Crystal record: Nb4Au (I4/m)

Nb4Au was derived from Ta4Au (I4/m) by replacing Ta by Nb.

r2SCAN: meta-GGA DFT, gave the structure
HSE06: hybrid DFT, relaxed for itself
PBEsol: plane-wave DFT, relaxed for itself
PET-OMAD-S: machine-learned potential, relaxed for itself

Computing times, on virtual CPUs of a shared AMD EPYC server
Method | k-points | One run
r2SCAN | 12×12×12 | 1.7 min on 1 CPU
PBEsol | 12×12×12 | 84 s on 1 CPU
r2SCAN+SOC | 12×12×12 | 2.8 min on 2 CPUs
HSE06 | 10×10×10 | 69 s on 8 CPUs
PET-OMAD-S | n/a | under 1 s on 1 CPU
One run is the wall time to compute the 5-atom cell from scratch, at fixed geometry with those k-points, plus any analysis of its bands, orbitals and charges, which differs between methods.

HSE06 tends to make a metal's bands too wide and its moments too large, so a GGA is often nearer to measurement. The density of states is a broadened average over interpolated bands, and can be 20% or more from the value at the Fermi level itself.

Formation energy (eV/atom): r2SCAN gives −0.053, HSE06 gives −0.048, PBEsol gives −0.046, PET-OMAD-S gives −0.045
Volume per atom (Å³): r2SCAN gives 17.91, HSE06 gives 17.78, PBEsol gives 17.44, PET-OMAD-S gives 17.37
Bulk modulus (GPa): PBEsol gives 187, PET-OMAD-S gives 166
Density of states at E_F (states/eV per atom): r2SCAN gives 0.90, HSE06 gives 0.65, PBEsol gives 0.98
Shear modulus (GPa): PBEsol gives 59, PET-OMAD-S gives 48
Debye temperature from elasticity (K): PBEsol gives 302, PET-OMAD-S gives 273
Highest phonon at Γ (cm⁻¹): r2SCAN gives 227, HSE06 gives 235, PBEsol gives 229, PET-OMAD-S gives 203

It has no band gap in r2SCAN, and the states at the Fermi level are mainly Nb d. It has none in HSE06 either.

At 0 K, r2SCAN finds no imaginary vibration at the zone centre.

The crystal is tetragonal (I4/m). Its primitive cell in extended XYZ format, in Å:
5
Lattice="1.7345 0 -5.0814 1.7345 0 5.0814 -1.7345 -5.0814 0" pbc="T T T"
Nb 0 -2.98 1.03
Nb 1.734 -2.101 -1.03
Nb 0 -4.052 -2.101
Nb 1.734 -1.03 2.101
Au 0 0 0